Relaxed structures: AgAlSe2

In AgAlSe2, a fraction x of the Ag atoms was replaced by Cu. Every composition used one cell of 8 atoms with 2 of these sites, and the atoms and the lattice relaxed.

CuAgAl2Se4 (I-4), relaxed in r2SCAN (VASP):
{"group": "I-4", "cell": {"a": 5.774, "c": 11.061}, "sites": [["Ag", "2a", 0, 0, 0], ["Al", "2b", 0, 0, 0.5], ["Al", "2d", 0, 0.5, 0.75], ["Cu", "2c", 0, 0.5, 0.25], ["Se", "8g", 0.2299, 0.7643, 0.6319]]}

CuAgAl2Se4 (I-4), relaxed in LDA (GPAW):
{"group": "I-4", "cell": {"a": 5.65, "c": 11.024}, "sites": [["Ag", "2a", 0, 0, 0], ["Al", "2b", 0, 0, 0.5], ["Al", "2d", 0, 0.5, 0.75], ["Cu", "2c", 0, 0.5, 0.25], ["Se", "8g", 0.2359, 0.2382, 0.3684]]}
